Relaxed structures: InCl

One point defect at a time was put into InCl: In vacancy; Cl vacancy; H interstitial. The perfect cell has 24 atoms. Its lattice was held, and the atoms relaxed.

A neutral In vacancy in InCl (Cmcm), 24-atom cell, relaxed in PBEsol:
{"group": "Imm2", "cell": {"a": 8.733, "b": 12.738, "c": 11.899}, "sites": [["Cl", "2a", 0, 0, 0.7236], ["Cl", "2b", 0, 0.5, 0.2229], ["Cl", "4c", 0.2285, 0.5, 0.5284], ["Cl", "4d", 0, 0.1534, 0.2241], ["Cl", "4d", 0, 0.3211, 0.7156], ["Cl", "8e", 0.2314, 0.3282, 0.033], ["In", "2b", 0, 0.5, 0.985], ["In", "4c", 0.2459, 0.5, 0.7667], ["In", "4d", 0, 0.1627, 0.9873], ["In", "4d", 0, 0.3246, 0.4764], ["In", "8e", 0.2412, 0.1597, 0.7642]]}

A neutral Cl vacancy in InCl (Cmcm), 24-atom cell, relaxed in PBEsol:
{"group": "Imm2", "cell": {"a": 8.733, "b": 12.738, "c": 11.899}, "sites": [["Cl", "2b", 0, 0.5, 0.2025], ["Cl", "4c", 0.2419, 0, 0.046], ["Cl", "4d", 0, 0.185, 0.2239], ["Cl", "4d", 0, 0.3293, 0.7217], ["Cl", "8e", 0.2488, 0.1719, 0.519], ["In", "2a", 0, 0, 0.525], ["In", "2b", 0, 0.5, 0.9648], ["In", "4c", 0.2219, 0, 0.2822], ["In", "4d", 0, 0.1633, 0.9833], ["In", "4d", 0, 0.3409, 0.484], ["In", "8e", 0.2409, 0.1551, 0.7573]]}

A neutral H interstitial in InCl (Cmcm), 24-atom cell, spin-polarized, relaxed in PBEsol:
{"group": "Imm2", "cell": {"a": 8.733, "b": 12.738, "c": 11.899}, "sites": [["Cl", "2a", 0, 0, 0.277], ["Cl", "2b", 0, 0.5, 0.7693], ["Cl", "4c", 0.2062, 0.5, 0.4592], ["Cl", "4d", 0, 0.1611, 0.7855], ["Cl", "4d", 0, 0.3284, 0.2733], ["Cl", "8e", 0.244, 0.3345, 0.9605], ["H", "2a", 0, 0, 0.0212], ["In", "2a", 0, 0, 0.512], ["In", "2b", 0, 0.5, 0.007], ["In", "4c", 0.2427, 0.5, 0.2261], ["In", "4d", 0, 0.1519, 0.0155], ["In", "4d", 0, 0.3281, 0.5134], ["In", "8e", 0.2491, 0.1688, 0.2262]]}
